Computed properties of ScPd3Au3 (R-3)

The starting structure is a calculated one from the Alexandria database (agm005907057).

The geometry is from r2SCAN (our DFT code, 500 eV cutoff) under symmetry constraints. Single-point runs followed with the hybrid HSE06 (our DFT code). Values from PBEsol (our DFT code) and the machine-learned potential PET-MAD-S 1.6 follow a separate relaxation.

Computing times, on virtual CPUs of a shared AMD EPYC server
Method | k-points | One run
r2SCAN (our DFT code) | 6×6×6 | 2.2 min on 1 CPU
r2SCAN (VASP) | 6×6×6 | not given
PBEsol (our DFT code) | 6×6×6 | 84 s on 1 CPU
v2-sregTM (VASP) | 6×6×6 | not given
r2SCAN+SOC (our DFT code) | 6×6×6 | 2.4 min on 12 CPUs
HSE06 (our DFT code) | 6×6×6 | 97 s on 16 CPUs
PET-MAD-S 1.6 | n/a | under 1 s on 1 CPU
One run is the wall time to compute the 14-atom cell from scratch, at fixed geometry with those k-points, plus any analysis of its bands, orbitals and charges, which differs between methods.

HSE06 tends to make a metal's bands too wide and its moments too large, so a GGA is often nearer to measurement. The density of states is a broadened average over interpolated bands, and can be 20% or more from the value at the Fermi level itself.

The crystal is trigonal, R-3 (No. 148, hexagonal axes), with a = 7.548 Å, c = 14.122 Å. Its sites are Sc 6c (0, 0, 0.2372); Pd 18f (0.2390, 0.1924, 0.0818); Au 18f (0.0918, 0.4684, 0.0831).

Formation energy (eV/atom): r2SCAN gives −0.507, PBEsol gives −0.485, PET-MAD-S 1.6 gives −0.509
Volume per atom (Å³): r2SCAN gives 16.59, PBEsol gives 16.14, PET-MAD-S 1.6 gives 16.70
Bulk modulus (GPa): PBEsol gives 168, PET-MAD-S 1.6 gives 128
Density of states within 0.4 eV of E_F (states/eV per atom): r2SCAN gives 0.45, HSE06 gives 0.35, PBEsol gives 0.49
Shear modulus (GPa): PBEsol gives 47, PET-MAD-S 1.6 gives 37
Debye temperature from elasticity (K): PBEsol gives 243, PET-MAD-S 1.6 gives 217
Highest phonon at Γ (cm⁻¹): PBEsol gives 214, PET-MAD-S 1.6 gives 205

It has no band gap in r2SCAN. It has none in HSE06 either.

At 0 K, PBEsol finds no imaginary vibration at the zone centre.